Relaxed structures: Nb2CN

Films of Nb2CN with (100) faces were cut to different thicknesses. Each has the bulk's composition, and bare surfaces. The in-plane lattice was held at the bulk's, and all atoms relaxed.

Nb2CN (C2/m), relaxed in PBE (Quantum ESPRESSO):
{"group": "C2/m", "cell": {"a": 13.721, "b": 3.155, "c": 6.325, "beta": 103.28}, "sites": [["C", "2c", 0, 0, 0.5], ["C", "4i", 0.1673, 0.5, 0.3333], ["N", "2a", 0, 0, 0], ["N", "4i", 0.1695, 0.5, 0.8377], ["Nb", "4i", 0.0031, 0.5, 0.2628], ["Nb", "4i", 0.161, 0, 0.0941], ["Nb", "4i", 0.168, 0, 0.5714]]}

The (100) surface of Nb2CN (C2/m), 6.7 Å film, relaxed in PBE (Quantum ESPRESSO):
12
Lattice="3.1546 0 0 0 6.3251 0 0 0 17.5267" pbc="T T F"
C 0 3.153 6.404
N 0 6.318 6.5
Nb 1.577 1.649 6.718
Nb 1.577 4.672 6.672
N 1.577 1.575 8.763
Nb 0 3.206 8.766
C 1.577 4.738 8.763
Nb 0 6.27 8.76
Nb 1.577 1.501 10.809
Nb 1.577 4.803 10.855
N 0 3.157 11.027
C 0 6.322 11.123

The (100) surface of Nb2CN (C2/m), 13.4 Å film, relaxed in PBE (Quantum ESPRESSO):
24
Lattice="3.1546 0 0 0 6.3251 0 0 0 24.2048" pbc="T T F"
C 0 3.143 6.387
N 0 6.309 6.511
Nb 1.577 4.654 6.645
Nb 1.577 1.638 6.716
Nb 0 3.203 8.721
N 1.577 1.559 8.756
C 1.577 4.72 8.753
Nb 0 6.234 8.817
Nb 1.577 1.494 10.922
N 0 3.128 11.043
Nb 1.577 4.806 11.002
C 0 6.316 11.008
N 1.577 1.597 13.162
C 1.577 4.734 13.197
Nb 0 6.244 13.203
Nb 0 3.231 13.282
N 0 3.166 15.448
Nb 1.577 4.817 15.388
C 0 0.006 15.452
Nb 1.577 1.522 15.484
Nb 0 3.087 17.489
Nb 0 0.072 17.56
N 1.577 4.741 17.694
C 1.577 1.582 17.817

The (100) surface of Nb2CN (C2/m), 20.0 Å film, relaxed in PBE (Quantum ESPRESSO):
36
Lattice="3.1546 0 0 0 6.3251 0 0 0 30.8829" pbc="T T F"
C 0 3.151 6.402
N 0 6.313 6.483
Nb 1.577 4.668 6.644
Nb 1.577 1.637 6.719
Nb 0 3.219 8.74
N 1.577 1.571 8.752
C 1.577 4.729 8.757
Nb 0 6.245 8.782
Nb 1.577 1.505 10.908
C 0 0.006 10.992
N 0 3.139 11.03
Nb 1.577 4.809 11.014
N 1.577 1.596 13.172
C 1.577 4.742 13.191
Nb 0 6.238 13.211
Nb 0 3.247 13.267
N 0 3.15 15.441
Nb 1.577 4.797 15.369
C 0 6.313 15.441
Nb 1.577 1.504 15.514
Nb 0 3.054 17.616
Nb 0 0.062 17.672
C 1.577 1.558 17.692
N 1.577 4.704 17.711
Nb 1.577 1.491 19.869
N 0 3.161 19.853
C 0 6.294 19.891
Nb 1.577 4.795 19.975
Nb 0 0.056 22.101
C 1.577 1.571 22.126
Nb 0 3.082 22.143
N 1.577 4.729 22.131
Nb 1.577 1.632 24.239
Nb 1.577 4.664 24.164
N 0 6.312 24.4
C 0 3.15 24.481
